Relaxed structures: HfC

In HfC, one Hf atom in 16 was replaced by Ti, V or W. All runs used one cell of 32 atoms, in which the atoms and the lattice relaxed.

Ti substituting for Hf in HfC (Fm-3m), 1 in 16, relaxed in r2SCAN (VASP):
{"group": "Im-3m", "cell": {"a": 9.237}, "sites": [["C", "8c", 0.25, 0.25, 0.25], ["C", "12d", 0, 0.25, 0.5], ["C", "12e", 0, 0, 0.2464], ["Hf", "6b", 0, 0, 0.5], ["Hf", "24h", 0, 0.2491, 0.2491], ["Ti", "2a", 0, 0, 0]]}

V substituting for Hf in HfC (Fm-3m), 1 in 16, relaxed in r2SCAN (VASP):
{"group": "Im-3m", "cell": {"a": 9.216}, "sites": [["C", "8c", 0.25, 0.25, 0.25], ["C", "12d", 0, 0.25, 0.5], ["C", "12e", 0, 0, 0.2431], ["Hf", "6b", 0, 0, 0.5], ["Hf", "24h", 0, 0.2488, 0.2488], ["V", "2a", 0, 0, 0]]}

V substituting for Hf in HfC (Fm-3m), 1 in 16, relaxed in PBE (VASP):
{"group": "Im-3m", "cell": {"a": 9.242}, "sites": [["C", "8c", 0.25, 0.25, 0.25], ["C", "12d", 0, 0.25, 0.5], ["C", "12e", 0, 0, 0.2431], ["Hf", "6b", 0, 0, 0.5], ["Hf", "24h", 0, 0.2488, 0.2488], ["V", "2a", 0, 0, 0]]}

W substituting for Hf in HfC (Fm-3m), 1 in 16, relaxed in r2SCAN (VASP):
{"group": "Im-3m", "cell": {"a": 9.224}, "sites": [["C", "8c", 0.25, 0.25, 0.25], ["C", "12d", 0, 0.25, 0.5], ["C", "12e", 0, 0, 0.243], ["Hf", "6b", 0, 0, 0.5], ["Hf", "24h", 0, 0.2497, 0.2497], ["W", "2a", 0, 0, 0]]}

W substituting for Hf in HfC (Fm-3m), 1 in 16, relaxed in PBE (VASP):
{"group": "Im-3m", "cell": {"a": 9.251}, "sites": [["C", "8c", 0.25, 0.25, 0.25], ["C", "12d", 0, 0.25, 0.5], ["C", "12e", 0, 0, 0.243], ["Hf", "6b", 0, 0, 0.5], ["Hf", "24h", 0, 0.2496, 0.2496], ["W", "2a", 0, 0, 0]]}
